Relaxed structures: Ga2Te5

In Ga2Te5, one Te atom in 20 (4-fold site) was replaced by Co, Au or Pb. All runs used one cell of 28 atoms, in which the atoms and the lattice relaxed.

Co substituting for Te (4-fold site) in Ga2Te5 (I4/m), 1 in 20, spin-polarized, relaxed in r2SCAN:
{"group": "I4/m", "cell": {"a": 11.411, "c": 13.829}, "sites": [["Co", "2a", 0, 0, 0], ["Ga", "16i", 0.2418, 0.7547, 0.1238], ["Te", "2b", 0, 0, 0.5], ["Te", "4d", 0, 0.5, 0.25], ["Te", "8h", 0.0663, 0.2213, 0], ["Te", "8h", 0.0773, 0.2562, 0.5], ["Te", "16i", 0.0757, 0.7526, 0.257]]}

Co substituting for Te (4-fold site) in Ga2Te5 (I4/m), 1 in 20, spin-polarized, relaxed in PBEsol:
{"group": "I4/m", "cell": {"a": 11.03, "c": 13.632}, "sites": [["Co", "2a", 0, 0, 0], ["Ga", "16i", 0.2418, 0.7539, 0.1235], ["Te", "2b", 0, 0, 0.5], ["Te", "4d", 0, 0.5, 0.25], ["Te", "8h", 0.0581, 0.225, 0], ["Te", "8h", 0.0683, 0.2655, 0.5], ["Te", "16i", 0.0682, 0.7615, 0.2574]]}

Co substituting for Te (4-fold site) in Ga2Te5 (I4/m), 1 in 20, spin-polarized, relaxed in r2SCAN+rVV10:
{"group": "I4/m", "cell": {"a": 11.198, "c": 13.742}, "sites": [["Co", "2a", 0, 0, 0], ["Ga", "16i", 0.2424, 0.7535, 0.1237], ["Te", "2b", 0, 0, 0.5], ["Te", "4d", 0, 0.5, 0.25], ["Te", "8h", 0.0638, 0.2258, 0], ["Te", "8h", 0.0724, 0.2623, 0.5], ["Te", "16i", 0.0724, 0.7582, 0.2566]]}

Co substituting for Te (4-fold site) in Ga2Te5 (I4/m), 1 in 20, spin-polarized, relaxed in HSE06:
{"group": "I4/m", "cell": {"a": 11.385, "c": 13.821}, "sites": [["Co", "2a", 0, 0, 0], ["Ga", "16i", 0.2424, 0.7547, 0.1238], ["Te", "2b", 0, 0, 0.5], ["Te", "4d", 0, 0.5, 0.25], ["Te", "8h", 0.0666, 0.2229, 0], ["Te", "8h", 0.0773, 0.2542, 0.5], ["Te", "16i", 0.0755, 0.7513, 0.2565]]}

Au substituting for Te (4-fold site) in Ga2Te5 (I4/m), 1 in 20, relaxed in r2SCAN:
{"group": "I4/m", "cell": {"a": 11.444, "c": 13.832}, "sites": [["Au", "2a", 0, 0, 0], ["Ga", "16i", 0.2461, 0.751, 0.124], ["Te", "2b", 0, 0, 0.5], ["Te", "4d", 0, 0.5, 0.25], ["Te", "8h", 0.0719, 0.2354, 0], ["Te", "8h", 0.0744, 0.2561, 0.5], ["Te", "16i", 0.0756, 0.7531, 0.2534]]}

Au substituting for Te (4-fold site) in Ga2Te5 (I4/m), 1 in 20, relaxed in PBEsol:
{"group": "I4/m", "cell": {"a": 11.074, "c": 13.627}, "sites": [["Au", "2a", 0, 0, 0], ["Ga", "16i", 0.2465, 0.7497, 0.1238], ["Te", "2b", 0, 0, 0.5], ["Te", "4d", 0, 0.5, 0.25], ["Te", "8h", 0.0651, 0.2421, 0], ["Te", "8h", 0.0653, 0.2652, 0.5], ["Te", "16i", 0.0683, 0.7617, 0.2532]]}

Au substituting for Te (4-fold site) in Ga2Te5 (I4/m), 1 in 20, relaxed in r2SCAN+rVV10:
{"group": "I4/m", "cell": {"a": 11.232, "c": 13.736}, "sites": [["Au", "2a", 0, 0, 0], ["Ga", "16i", 0.2465, 0.7503, 0.124], ["Te", "2b", 0, 0, 0.5], ["Te", "4d", 0, 0.5, 0.25], ["Te", "8h", 0.0691, 0.2404, 0], ["Te", "8h", 0.0702, 0.2619, 0.5], ["Te", "16i", 0.0722, 0.7586, 0.2531]]}

Pb substituting for Te (4-fold site) in Ga2Te5 (I4/m), 1 in 20, relaxed in r2SCAN:
{"group": "I4", "cell": {"a": 11.585, "c": 13.774}, "sites": [["Ga", "8c", 0.2454, 0.7503, 0.3797], ["Ga", "8c", 0.2465, 0.7504, 0.1263], ["Pb", "2a", 0, 0, 0.9226], ["Te", "2a", 0, 0, 0.505], ["Te", "4b", 0, 0.5, 0.2541], ["Te", "8c", 0.0741, 0.7515, 0.2529], ["Te", "8c", 0.075, 0.2517, 0.5034], ["Te", "8c", 0.0762, 0.2516, 0.0023], ["Te", "8c", 0.0795, 0.75, 0.7532]]}

Pb substituting for Te (4-fold site) in Ga2Te5 (I4/m), 1 in 20, relaxed in PBEsol:
{"group": "I4", "cell": {"a": 11.208, "c": 13.56}, "sites": [["Ga", "8c", 0.2453, 0.7511, 0.1261], ["Ga", "8c", 0.2456, 0.7499, 0.3799], ["Pb", "2a", 0, 0, 0.9205], ["Te", "2a", 0, 0, 0.5051], ["Te", "4b", 0, 0.5, 0.2546], ["Te", "8c", 0.0663, 0.7599, 0.2535], ["Te", "8c", 0.0679, 0.2595, 0.0026], ["Te", "8c", 0.0679, 0.2605, 0.5033], ["Te", "8c", 0.0723, 0.7582, 0.7525]]}

Pb substituting for Te (4-fold site) in Ga2Te5 (I4/m), 1 in 20, relaxed in r2SCAN+rVV10:
{"group": "I4", "cell": {"a": 11.375, "c": 13.676}, "sites": [["Ga", "8c", 0.2455, 0.7501, 0.3798], ["Ga", "8c", 0.246, 0.7508, 0.1262], ["Pb", "2a", 0, 0, 0.9223], ["Te", "2a", 0, 0, 0.505], ["Te", "4b", 0, 0.5, 0.2542], ["Te", "8c", 0.0706, 0.7569, 0.2531], ["Te", "8c", 0.0719, 0.2571, 0.5034], ["Te", "8c", 0.0724, 0.2565, 0.0026], ["Te", "8c", 0.0762, 0.7549, 0.7528]]}

Pb substituting for Te (4-fold site) in Ga2Te5 (I4/m), 1 in 20, relaxed in HSE06:
{"group": "I4", "cell": {"a": 11.544, "c": 13.776}, "sites": [["Ga", "8c", 0.2448, 0.7506, 0.3798], ["Ga", "8c", 0.2466, 0.7504, 0.1263], ["Pb", "2a", 0, 0, 0.9212], ["Te", "2a", 0, 0, 0.5052], ["Te", "4b", 0, 0.5, 0.2543], ["Te", "8c", 0.0737, 0.7503, 0.2527], ["Te", "8c", 0.0745, 0.2503, 0.5035], ["Te", "8c", 0.076, 0.251, 0.0021], ["Te", "8c", 0.0794, 0.7487, 0.7536]]}
